Relaxed structures: YTaO4

In YTaO4, every Y atom was replaced by Sc or La. Each began in the structure of YTaO4, and the atoms and the lattice relaxed within its symmetry.

YTaO4 (P-4m2), unstable to distortion according to a learned potential, relaxed in PBE (VASP):
{"group": "P-4m2", "cell": {"a": 3.592, "c": 5.433}, "sites": [["O", "2g", 0, 0.5, 0.2717], ["O", "2g", 0, 0.5, 0.8267], ["Ta", "1a", 0, 0, 0], ["Y", "1c", 0.5, 0.5, 0.5]]}

ScTaO4 (P-4m2), unstable to distortion according to a learned potential, relaxed in PBE (VASP):
{"group": "P-4m2", "cell": {"a": 3.519, "c": 5.247}, "sites": [["O", "2g", 0, 0.5, 0.2945], ["O", "2g", 0, 0.5, 0.8252], ["Sc", "1c", 0.5, 0.5, 0.5], ["Ta", "1a", 0, 0, 0]]}

LaTaO4 (P-4m2), unstable to distortion according to a learned potential, relaxed in PBE (VASP):
{"group": "P-4m2", "cell": {"a": 3.642, "c": 5.785}, "sites": [["La", "1c", 0.5, 0.5, 0.5], ["O", "2g", 0, 0.5, 0.2584], ["O", "2g", 0, 0.5, 0.8419], ["Ta", "1a", 0, 0, 0]]}

LaTaO4 (P-4m2), held on the lattice of YTaO4, relaxed in PBE (VASP):
{"group": "P-4m2", "cell": {"a": 3.592, "c": 5.433}, "sites": [["La", "1c", 0.5, 0.5, 0.5], ["O", "2g", 0, 0.5, 0.2401], ["O", "2g", 0, 0.5, 0.8139], ["Ta", "1a", 0, 0, 0]]}

LaTaO4 (P-4m2), held on the lattice of YTaO4, relaxed in r2SCAN (VASP):
{"group": "P-4m2", "cell": {"a": 3.568, "c": 5.385}, "sites": [["La", "1c", 0.5, 0.5, 0.5], ["O", "2g", 0, 0.5, 0.2361], ["O", "2g", 0, 0.5, 0.8105], ["Ta", "1a", 0, 0, 0]]}
